Crystal record: Y5NbZn6 (Immm)

Y5NbZn6 was derived from Y5HfZn6 (Immm) by replacing Hf by Nb.

How was it computed?
The DFT code relaxed the cell in r2SCAN, with the DFT code's soft PAW datasets, plane waves to 500 eV, Gaussian smearing of 0.1 eV. That geometry also served for the hybrid HSE06. A copy was also relaxed with PBEsol and the machine-learned potential PET-MAD-S 1.6.

Computing times, on virtual CPUs of a shared Intel Xeon server
Method | k-points | One run
r2SCAN | 7×7×7 | 3.6 min on 1 CPU
PBEsol | 7×7×7 | 2 min on 1 CPU
r2SCAN+D3(BJ) | 7×7×7 | 2.1 min on 1 CPU
HSE06 | 7×7×7 | 83 s on 16 CPUs
PET-MAD-S 1.6 | n/a | under 1 s on 1 CPU
One run is the wall time to compute the 12-atom cell from scratch, at fixed geometry with those k-points, plus any analysis of its bands, orbitals and charges, which differs between methods.

HSE06 tends to make a metal's bands too wide and its moments too large, so a GGA is often nearer to measurement. The density of states is a broadened average over interpolated bands, and can be 20% or more from the value at the Fermi level itself.

Where are the atoms?
The crystal is orthorhombic, Immm (No. 71), with a = 4.964 Å, b = 6.855 Å, c = 14.886 Å. Its sites are Zn 4h (0, 0.206, 1/2), 8l (0, 0.277, 0.1560); Y 2a (0, 0, 0), 4i (0, 0, 0.3203), 4j (1/2, 0, 0.1590); Nb 2d (0, 1/2, 0).

What is known of its stability?
At 0 K, PET-MAD-S 1.6 finds no imaginary vibration in a supercell of 48 atoms.

What does the calculation predict?
Property | r2SCAN | HSE06 | PBEsol | PET-MAD-S 1.6
Formation energy (eV/atom) | −0.278 | n/a | −0.243 | −0.281
Volume per atom (Å³) | 21.11 | n/a | 20.42 | 21.24
Bulk modulus (GPa) | n/a | n/a | n/a | 70
Density of states within 0.4 eV of E_F (states/eV per atom) | 0.73 | 0.59 | 0.82 | n/a

It has no band gap in r2SCAN. It has none in HSE06 either.